Relaxed structures: GaAlPSb

In GaAlPSb, every P atom was replaced by N or As. Each began in the structure of GaAlPSb, and the atoms and the lattice relaxed within its symmetry.

GaAlPSb (P3m1), relaxed in LDA (GPAW):
{"group": "P3m1", "cell": {"a": 4.059, "c": 6.717}, "sites": [["Al", "1a", 0, 0, 0.024], ["Ga", "1b", "1/3", "2/3", 0.481], ["P", "1a", 0, 0, 0.3753], ["Sb", "1b", "1/3", "2/3", 0.8695]]}

GaAlNSb (P3m1), unstable to distortion according to a learned potential, relaxed in r2SCAN (VASP):
{"group": "P3m1", "cell": {"a": 3.136, "c": 8.896}, "sites": [["Al", "1a", 0, 0, 0.1628], ["Ga", "1b", "1/3", "2/3", 0.4548], ["N", "1a", 0, 0, 0.3746], ["Sb", "1b", "1/3", "2/3", 0.7576]]}

GaAlNSb (P3m1), unstable to distortion according to a learned potential, relaxed in LDA (CP2K):
{"group": "P3m1", "cell": {"a": 3.115, "c": 8.482}, "sites": [["Al", "1a", 0, 0, 0.151], ["Ga", "1b", "1/3", "2/3", 0.4554], ["N", "1a", 0, 0, 0.3724], ["Sb", "1b", "1/3", "2/3", 0.771]]}

GaAlAsSb (P3m1), relaxed in r2SCAN (VASP):
{"group": "P3m1", "cell": {"a": 4.183, "c": 6.9}, "sites": [["Al", "1a", 0, 0, 0.0165], ["As", "1a", 0, 0, 0.3746], ["Ga", "1b", "1/3", "2/3", 0.4869], ["Sb", "1b", "1/3", "2/3", 0.8719]]}

GaAlAsSb (P3m1), relaxed in LDA (GPAW):
{"group": "P3m1", "cell": {"a": 4.135, "c": 6.82}, "sites": [["Al", "1a", 0, 0, 0.0157], ["As", "1a", 0, 0, 0.3752], ["Ga", "1b", "1/3", "2/3", 0.4876], ["Sb", "1b", "1/3", "2/3", 0.8713]]}

GaAlAsSb (P3m1), held on the lattice of GaAlPSb, relaxed in r2SCAN (VASP):
{"group": "P3m1", "cell": {"a": 4.102, "c": 6.791}, "sites": [["Al", "1a", 0, 0, 0.0175], ["As", "1a", 0, 0, 0.3753], ["Ga", "1b", "1/3", "2/3", 0.4867], ["Sb", "1b", "1/3", "2/3", 0.8704]]}

GaAlAsSb (P3m1), held on the lattice of GaAlPSb, relaxed in LDA (CP2K):
{"group": "P3m1", "cell": {"a": 4.052, "c": 6.714}, "sites": [["Al", "1a", 0, 0, 0.0165], ["As", "1a", 0, 0, 0.3755], ["Ga", "1b", "1/3", "2/3", 0.4871], ["Sb", "1b", "1/3", "2/3", 0.8708]]}
